Relaxed structures: TaMo

In TaMo, one Ta atom in 16 (8-fold site) was replaced by Ti, Zr or Nb. All runs used one cell of 32 atoms, in which the atoms and the lattice relaxed.

TaMo (I4/mmm), relaxed in HSE06:
{"group": "I4/mmm", "cell": {"a": 4.525, "c": 12.958}, "sites": [["Mo", "4c", 0, 0.5, 0], ["Mo", "4e", 0, 0, 0.3761], ["Ta", "4d", 0, 0.5, 0.25], ["Ta", "4e", 0, 0, 0.1172]]}

TaMo (I4/mmm), relaxed in HSE12s:
{"group": "I4/mmm", "cell": {"a": 4.519, "c": 12.965}, "sites": [["Mo", "4c", 0, 0.5, 0], ["Mo", "4e", 0, 0, 0.3764], ["Ta", "4d", 0, 0.5, 0.25], ["Ta", "4e", 0, 0, 0.1168]]}

Ti substituting for Ta (8-fold site) in TaMo (I4/mmm), 1 in 16, relaxed in r2SCAN:
{"group": "I-42m", "cell": {"a": 6.41, "c": 25.927}, "sites": [["Mo", "4e", 0, 0, 0.1248], ["Mo", "4e", 0, 0, 0.3755], ["Mo", "8h", 0, 0.5, 0.1249], ["Mo", "8i", 0.2498, 0.2498, 0.0631], ["Mo", "8i", 0.2499, 0.2499, 0.6871], ["Ta", "2a", 0, 0, 0], ["Ta", "4c", 0, 0.5, 0], ["Ta", "4d", 0, 0.5, 0.25], ["Ta", "4e", 0, 0, 0.2502], ["Ta", "8i", 0.249, 0.249, 0.4343], ["Ta", "8i", 0.2499, 0.2499, 0.816], ["Ti", "2b", 0, 0, 0.5]]}

Ti substituting for Ta (8-fold site) in TaMo (I4/mmm), 1 in 16, relaxed in PBEsol:
{"group": "I-42m", "cell": {"a": 6.372, "c": 25.705}, "sites": [["Mo", "4e", 0, 0, 0.1248], ["Mo", "4e", 0, 0, 0.3755], ["Mo", "8h", 0, 0.5, 0.1249], ["Mo", "8i", 0.2499, 0.2499, 0.687], ["Mo", "8i", 0.2499, 0.2499, 0.063], ["Ta", "2a", 0, 0, 0], ["Ta", "4c", 0, 0.5, 0], ["Ta", "4d", 0, 0.5, 0.25], ["Ta", "4e", 0, 0, 0.2501], ["Ta", "8i", 0.249, 0.249, 0.4348], ["Ta", "8i", 0.2499, 0.2499, 0.8156], ["Ti", "2b", 0, 0, 0.5]]}

Ti substituting for Ta (8-fold site) in TaMo (I4/mmm), 1 in 16, relaxed in HSE06:
{"group": "I-42m", "cell": {"a": 6.387, "c": 25.948}, "sites": [["Mo", "4e", 0, 0, 0.1248], ["Mo", "4e", 0, 0, 0.3754], ["Mo", "8h", 0, 0.5, 0.1249], ["Mo", "8i", 0.2498, 0.2498, 0.0633], ["Mo", "8i", 0.2499, 0.2499, 0.687], ["Ta", "2a", 0, 0, 0], ["Ta", "4c", 0, 0.5, 0], ["Ta", "4d", 0, 0.5, 0.25], ["Ta", "4e", 0, 0, 0.2502], ["Ta", "8i", 0.2488, 0.2488, 0.4337], ["Ta", "8i", 0.2499, 0.2499, 0.8167], ["Ti", "2b", 0, 0, 0.5]]}

Ti substituting for Ta (8-fold site) in TaMo (I4/mmm), 1 in 16, relaxed in HSE12s:
{"group": "I-42m", "cell": {"a": 6.38, "c": 25.95}, "sites": [["Mo", "4e", 0, 0, 0.1248], ["Mo", "4e", 0, 0, 0.3754], ["Mo", "8h", 0, 0.5, 0.1249], ["Mo", "8i", 0.2498, 0.2498, 0.0635], ["Mo", "8i", 0.2499, 0.2499, 0.6869], ["Ta", "2a", 0, 0, 0], ["Ta", "4c", 0, 0.5, 0], ["Ta", "4d", 0, 0.5, 0.25], ["Ta", "4e", 0, 0, 0.2502], ["Ta", "8i", 0.2488, 0.2488, 0.4335], ["Ta", "8i", 0.2499, 0.2499, 0.8169], ["Ti", "2b", 0, 0, 0.5]]}

Zr substituting for Ta (8-fold site) in TaMo (I4/mmm), 1 in 16, relaxed in r2SCAN:
{"group": "I-42m", "cell": {"a": 6.428, "c": 26.025}, "sites": [["Mo", "4e", 0, 0, 0.1252], ["Mo", "4e", 0, 0, 0.3743], ["Mo", "8h", 0, 0.5, 0.1255], ["Mo", "8i", 0.2473, 0.2473, 0.0641], ["Mo", "8i", 0.2497, 0.2497, 0.6876], ["Ta", "2a", 0, 0, 0], ["Ta", "4c", 0, 0.5, 0], ["Ta", "4d", 0, 0.5, 0.25], ["Ta", "4e", 0, 0, 0.2499], ["Ta", "8i", 0.2485, 0.2485, 0.9331], ["Ta", "8i", 0.2499, 0.2499, 0.3156], ["Zr", "2b", 0, 0, 0.5]]}

Zr substituting for Ta (8-fold site) in TaMo (I4/mmm), 1 in 16, relaxed in PBEsol:
{"group": "I-42m", "cell": {"a": 6.389, "c": 25.797}, "sites": [["Mo", "4e", 0, 0, 0.1252], ["Mo", "4e", 0, 0, 0.3743], ["Mo", "8h", 0, 0.5, 0.1254], ["Mo", "8i", 0.2476, 0.2476, 0.064], ["Mo", "8i", 0.2498, 0.2498, 0.6874], ["Ta", "2a", 0, 0, 0], ["Ta", "4c", 0, 0.5, 0], ["Ta", "4d", 0, 0.5, 0.25], ["Ta", "4e", 0, 0, 0.2499], ["Ta", "8i", 0.2486, 0.2486, 0.9337], ["Ta", "8i", 0.2499, 0.2499, 0.3152], ["Zr", "2b", 0, 0, 0.5]]}

Zr substituting for Ta (8-fold site) in TaMo (I4/mmm), 1 in 16, relaxed in HSE06:
{"group": "I-42m", "cell": {"a": 6.405, "c": 26.045}, "sites": [["Mo", "4e", 0, 0, 0.1252], ["Mo", "4e", 0, 0, 0.3743], ["Mo", "8h", 0, 0.5, 0.1255], ["Mo", "8i", 0.2473, 0.2473, 0.0643], ["Mo", "8i", 0.2497, 0.2497, 0.6874], ["Ta", "2a", 0, 0, 0], ["Ta", "4c", 0, 0.5, 0], ["Ta", "4d", 0, 0.5, 0.25], ["Ta", "4e", 0, 0, 0.2499], ["Ta", "8i", 0.2487, 0.2487, 0.9325], ["Ta", "8i", 0.2499, 0.2499, 0.3163], ["Zr", "2b", 0, 0, 0.5]]}

Zr substituting for Ta (8-fold site) in TaMo (I4/mmm), 1 in 16, relaxed in HSE12s:
{"group": "I-42m", "cell": {"a": 6.398, "c": 26.048}, "sites": [["Mo", "4e", 0, 0, 0.1252], ["Mo", "4e", 0, 0, 0.3743], ["Mo", "8h", 0, 0.5, 0.1255], ["Mo", "8i", 0.2472, 0.2472, 0.0645], ["Mo", "8i", 0.2497, 0.2497, 0.6873], ["Ta", "2a", 0, 0, 0], ["Ta", "4c", 0, 0.5, 0], ["Ta", "4d", 0, 0.5, 0.25], ["Ta", "4e", 0, 0, 0.2499], ["Ta", "8i", 0.2487, 0.2487, 0.9323], ["Ta", "8i", 0.2499, 0.2499, 0.3164], ["Zr", "2b", 0, 0, 0.5]]}

Nb substituting for Ta (8-fold site) in TaMo (I4/mmm), 1 in 16, relaxed in r2SCAN:
{"group": "I-42m", "cell": {"a": 6.421, "c": 25.904}, "sites": [["Mo", "4e", 0, 0, 0.1249], ["Mo", "4e", 0, 0, 0.3748], ["Mo", "8h", 0, 0.5, 0.1249], ["Mo", "8i", 0.25, 0.25, 0.187], ["Mo", "8i", 0.25, 0.25, 0.0629], ["Nb", "2b", 0, 0, 0.5], ["Ta", "2a", 0, 0, 0], ["Ta", "4c", 0, 0.5, 0], ["Ta", "4d", 0, 0.5, 0.25], ["Ta", "4e", 0, 0, 0.2499], ["Ta", "8i", 0.2496, 0.2496, 0.4343], ["Ta", "8i", 0.2499, 0.2499, 0.8158]]}

Nb substituting for Ta (8-fold site) in TaMo (I4/mmm), 1 in 16, relaxed in PBEsol:
{"group": "I-42m", "cell": {"a": 6.381, "c": 25.708}, "sites": [["Mo", "4e", 0, 0, 0.1249], ["Mo", "4e", 0, 0, 0.3748], ["Mo", "8h", 0, 0.5, 0.1249], ["Mo", "8i", 0.25, 0.25, 0.563], ["Mo", "8i", 0.25, 0.25, 0.1869], ["Nb", "2b", 0, 0, 0.5], ["Ta", "2a", 0, 0, 0], ["Ta", "4c", 0, 0.5, 0], ["Ta", "4d", 0, 0.5, 0.25], ["Ta", "4e", 0, 0, 0.2499], ["Ta", "8i", 0.2496, 0.2496, 0.4347], ["Ta", "8i", 0.2499, 0.2499, 0.8154]]}

Nb substituting for Ta (8-fold site) in TaMo (I4/mmm), 1 in 16, relaxed in HSE06:
{"group": "I-42m", "cell": {"a": 6.401, "c": 25.889}, "sites": [["Mo", "4e", 0, 0, 0.1249], ["Mo", "4e", 0, 0, 0.3748], ["Mo", "8h", 0, 0.5, 0.1249], ["Mo", "8i", 0.2498, 0.2498, 0.5629], ["Mo", "8i", 0.25, 0.25, 0.1869], ["Nb", "2b", 0, 0, 0.5], ["Ta", "2a", 0, 0, 0], ["Ta", "4c", 0, 0.5, 0], ["Ta", "4d", 0, 0.5, 0.25], ["Ta", "4e", 0, 0, 0.2499], ["Ta", "8i", 0.2495, 0.2495, 0.4337], ["Ta", "8i", 0.2499, 0.2499, 0.8164]]}

Nb substituting for Ta (8-fold site) in TaMo (I4/mmm), 1 in 16, relaxed in HSE12s:
{"group": "I-42m", "cell": {"a": 6.393, "c": 25.902}, "sites": [["Mo", "4e", 0, 0, 0.1249], ["Mo", "4e", 0, 0, 0.3748], ["Mo", "8h", 0, 0.5, 0.1249], ["Mo", "8i", 0.2498, 0.2498, 0.5631], ["Mo", "8i", 0.25, 0.25, 0.1868], ["Nb", "2b", 0, 0, 0.5], ["Ta", "2a", 0, 0, 0], ["Ta", "4c", 0, 0.5, 0], ["Ta", "4d", 0, 0.5, 0.25], ["Ta", "4e", 0, 0, 0.2499], ["Ta", "8i", 0.2495, 0.2495, 0.4336], ["Ta", "8i", 0.2499, 0.2499, 0.8166]]}
